Orthorhombic La2Co2Si3Ge3 from first principles

La2Co2Si3Ge3 was built from LaCoSi3 (I4mm) by making a 2 + 2 superlattice of Si and Ge (100) planes.

Method
r2SCAN: meta-GGA DFT (VASP), gave the structure
PBEsol: plane-wave DFT (VASP), relaxed for itself
PET-OMat-S: machine-learned potential, relaxed for itself

Computing times, on virtual CPUs of a shared Intel Xeon server
Method | k-points | One run
r2SCAN (VASP) | 8×4×4 | 25 min on 16 CPUs
PBEsol (VASP) | 8×4×4 | 5.1 min on 16 CPUs
PET-OMat-S | n/a | under 1 s on 1 CPU
One run is the wall time to compute the 20-atom cell from scratch, at fixed geometry with those k-points, plus any analysis of its bands, orbitals and charges, which differs between methods.

The properties listed below are for a state with no moment on Co. The density of states is a broadened average over interpolated bands, and can be 20% or more from the value at the Fermi level itself. The k-mesh alone can make changes of about 3% in the density of states, so its trend here is hardly resolved.

Properties
Method | Formation energy (eV/atom) | Volume per atom (Å³) | Bulk modulus (GPa) | Density of states within 0.4 eV of E_F (states/eV per atom)
r2SCAN | −0.605 | 17.64 | n/a | 0.35
PBEsol | −0.721 | 17.25 | n/a | 0.37
PET-OMat-S | −0.642 | 17.91 | 101 | n/a

It has no band gap in r2SCAN.

Stability
At 0 K, PET-OMat-S finds no imaginary vibration in a supercell of 40 atoms.

Structure
The crystal is orthorhombic, Pmn21 (No. 31), with a = 4.251 Å, b = 8.525 Å, c = 9.733 Å. Its sites are Ge 2a (0, 0.873, 0.424), 2a (0, 0.126, 0.753), 2a (0, 0.137, 0.257); Si 2a (0, 0.380, 0.425), 2a (0, 0.623, 0.756), 2a (0, 0.607, 0.253); Co 2a (0, 0.867, 0.660), 2a (0, 0.382, 0.657); La 2a (0, 0.870, 0.999), 2a (0, 0.376, 0.996).